Relaxed structures: BaV2F6

Films of BaV2F6 were cut with (11-20) or (10-11) faces. Each has the bulk's composition, and bare surfaces. Indices refer to the conventional cell of the ordered crystal (P-31m). The in-plane lattice was held at the bulk's, and all atoms relaxed.

The (11-20) surface of BaV2F6 (P-31m), 11.0 Å film, spin-polarized, not the ground state, relaxed in HSE06:
36
Lattice="9.6083 0 0 0 5.5311 0 0 0 23.2911" pbc="T T F"
F 3.023 4.003 6.624
F 6.586 4.003 6.624
F 0 3.832 6.651
V 1.587 2.941 7.509
V 8.021 2.941 7.509
Ba 4.804 5.454 7.551
F 0 1.763 8.234
F 3.044 1.723 8.444
F 6.564 1.723 8.444
F 1.768 3.903 9.31
F 7.84 3.903 9.31
F 4.804 3.894 9.566
Ba 0 0.058 10.225
V 3.211 2.747 10.266
V 6.397 2.747 10.266
F 4.804 1.596 10.988
F 1.741 1.664 11.265
F 7.867 1.664 11.265
F 3.063 3.867 12.026
F 6.545 3.867 12.026
F 0 3.935 12.303
V 1.593 2.784 13.026
V 8.015 2.784 13.026
Ba 4.804 5.474 13.067
F 0 1.637 13.725
F 3.036 1.628 13.981
F 6.572 1.628 13.981
F 1.76 3.808 14.847
F 7.848 3.808 14.847
F 4.804 3.768 15.057
Ba 0 0.077 15.74
V 3.217 2.59 15.783
V 6.391 2.59 15.783
F 4.804 1.699 16.64
F 1.782 1.528 16.667
F 7.827 1.528 16.667

The (11-20) surface of BaV2F6 (P-31m), 11.0 Å film, spin-polarized, not the ground state, relaxed in PBEsol:
36
Lattice="9.5659 0 0 0 5.4072 0 0 0 23.2911" pbc="T T F"
F 0 3.696 6.599
F 2.986 3.933 6.622
F 6.58 3.933 6.622
V 1.569 2.902 7.513
V 7.997 2.902 7.513
Ba 4.783 5.352 7.549
F 0 1.786 8.313
F 3.062 1.742 8.442
F 6.504 1.742 8.442
F 1.768 3.8 9.316
F 7.798 3.8 9.316
F 4.783 3.821 9.569
Ba 0 0.057 10.223
V 3.203 2.694 10.273
V 6.363 2.694 10.273
F 4.783 1.591 11.03
F 1.73 1.638 11.256
F 7.835 1.638 11.256
F 3.053 3.769 12.035
F 6.513 3.769 12.035
F 0 3.816 12.261
V 1.58 2.713 13.018
V 7.986 2.713 13.018
Ba 4.783 5.35 13.068
F 0 1.586 13.722
F 3.015 1.607 13.975
F 6.551 1.607 13.975
F 1.721 3.665 14.849
F 7.845 3.665 14.849
F 4.783 3.621 14.978
Ba 0 0.055 15.742
V 3.214 2.505 15.778
V 6.352 2.505 15.778
F 1.797 1.475 16.669
F 7.768 1.475 16.669
F 4.783 1.711 16.692

The (11-20) surface of BaV2F6 (P-31m), 11.0 Å film, spin-polarized, not the ground state, relaxed in r2SCAN:
36
Lattice="9.5653 0 0 0 5.5255 0 0 0 23.2911" pbc="T T F"
F 3.015 3.985 6.634
F 6.55 3.985 6.634
F 0 3.857 6.682
V 1.58 2.941 7.52
V 7.986 2.941 7.52
Ba 4.783 5.465 7.573
F 0 1.792 8.277
F 3.022 1.717 8.463
F 6.543 1.717 8.463
F 1.772 3.892 9.316
F 7.793 3.892 9.316
F 4.783 3.884 9.574
Ba 0 0.053 10.219
V 3.199 2.737 10.274
V 6.367 2.737 10.274
F 4.783 1.58 10.992
F 1.73 1.661 11.271
F 7.835 1.661 11.271
F 3.053 3.865 12.02
F 6.513 3.865 12.02
F 0 3.945 12.299
V 1.584 2.789 13.017
V 7.981 2.789 13.017
Ba 4.783 5.472 13.072
F 0 1.642 13.717
F 3.011 1.633 13.975
F 6.555 1.633 13.975
F 1.761 3.809 14.828
F 7.805 3.809 14.828
F 4.783 3.733 15.014
Ba 0 0.061 15.718
V 3.203 2.585 15.771
V 6.362 2.585 15.771
F 4.783 1.669 16.609
F 1.767 1.541 16.657
F 7.798 1.541 16.657

The (10-11) surface of BaV2F6 (P-31m), 14.3 Å film, spin-polarized, not the ground state, relaxed in HSE06:
36
Lattice="7.8334 0.0268 0 -1.9819 5.1812 0 0 0 26.1585" pbc="T T F"
F -1.536 4.186 6.476
F 3.981 2.278 6.744
V 5.961 2.325 7.135
F 0.193 1.986 7.364
Ba 2.116 3.708 7.642
F 5.949 0.351 7.79
V 0.175 0.063 8.198
F 2.215 0.042 8.715
F 5.773 3.313 8.923
F 2.356 2.835 10.024
F 0.092 0.882 10.144
V 2.119 0.84 10.638
F 4.157 0.545 11.035
Ba 6.068 2.313 11.308
F 0.073 4.129 11.527
V 2.11 3.809 11.865
F 4.146 3.762 12.339
F 1.829 1.828 12.46
F 6.347 1.3 13.698
F 2.048 4.547 13.819
V 4.084 4.499 14.294
F 6.121 4.18 14.631
Ba 2.108 0.814 14.85
F 4.019 2.582 15.123
V 6.057 2.288 15.52
F 0.251 2.218 16.015
F 5.82 0.293 16.134
F 0.421 4.996 17.236
F 5.961 3.085 17.443
V 0.168 3.038 17.961
F 2.226 2.777 18.368
Ba 4.078 4.601 18.516
F 0.149 1.115 18.794
V 2.215 0.803 19.024
F 4.195 0.849 19.414
F -0.104 4.096 19.682

The (10-11) surface of BaV2F6 (P-31m), 14.3 Å film, spin-polarized, not the ground state, relaxed in PBEsol:
36
Lattice="7.7291 0 0 -1.9732 5.1584 0 0 0 26.1585" pbc="T T F"
F 5.866 4.139 6.591
F 3.732 2.123 6.795
V 5.64 2.258 7.277
F -0.029 1.987 7.501
Ba 1.922 3.64 7.69
F 5.709 0.305 7.922
V 0.03 0.07 8.281
F 2.066 0.034 8.741
F 5.714 3.299 9.016
F 2.249 2.827 10.046
F 0.057 0.921 10.185
V 2.057 0.843 10.646
F 4.064 0.549 11.077
Ba 5.964 2.28 11.365
F 0.038 4.13 11.528
V 2.05 3.798 11.869
F 1.803 1.831 12.448
F 4.059 3.716 12.354
F 6.254 1.251 13.711
F 2.024 4.524 13.805
V 4.033 4.442 14.289
F 6.045 4.11 14.63
Ba 2.092 0.802 14.794
F 3.992 2.533 15.081
V 5.999 2.238 15.512
F 0.271 2.161 15.974
F 5.807 0.255 16.112
F 0.369 4.941 17.143
F 5.991 3.048 17.417
V 0.297 3.012 17.877
F 2.347 2.777 18.237
Ba 4.161 4.601 18.469
F 0.357 1.094 18.658
V 2.417 0.824 18.882
F 4.325 0.959 19.364
F 0.217 4.102 19.567

The (10-11) surface of BaV2F6 (P-31m), 14.3 Å film, spin-polarized, not the ground state, relaxed in r2SCAN:
36
Lattice="7.8117 0.0318 0 -1.9731 5.158 0 0 0 26.1585" pbc="T T F"
F -1.504 4.14 6.522
F 3.977 2.205 6.826
V 5.958 2.288 7.196
F 0.209 1.959 7.402
Ba 2.094 3.719 7.621
F 5.964 0.314 7.825
V 0.201 0.047 8.239
F 2.233 0.058 8.756
F 5.823 3.289 8.97
F 2.307 2.897 10.02
F 0.097 0.894 10.157
V 2.114 0.908 10.649
F 4.142 0.634 11.085
Ba 6.107 2.339 11.379
F 0.063 4.215 11.599
V 2.096 3.861 11.867
F 4.124 3.747 12.32
F 1.749 1.896 12.446
F 6.406 1.224 13.713
F 2.058 4.531 13.838
V 4.086 4.417 14.292
F 6.119 4.063 14.559
Ba 2.048 0.781 14.78
F 4.013 2.485 15.074
V 6.041 2.212 15.509
F 0.247 2.194 16.001
F 5.848 0.223 16.138
F 0.359 4.988 17.188
F 5.923 3.061 17.402
V 0.143 3.041 17.92
F 2.191 2.805 18.333
Ba 4.088 4.559 18.538
F 0.134 1.128 18.756
V 2.197 0.832 18.962
F 4.178 0.914 19.333
F -0.126 4.105 19.636
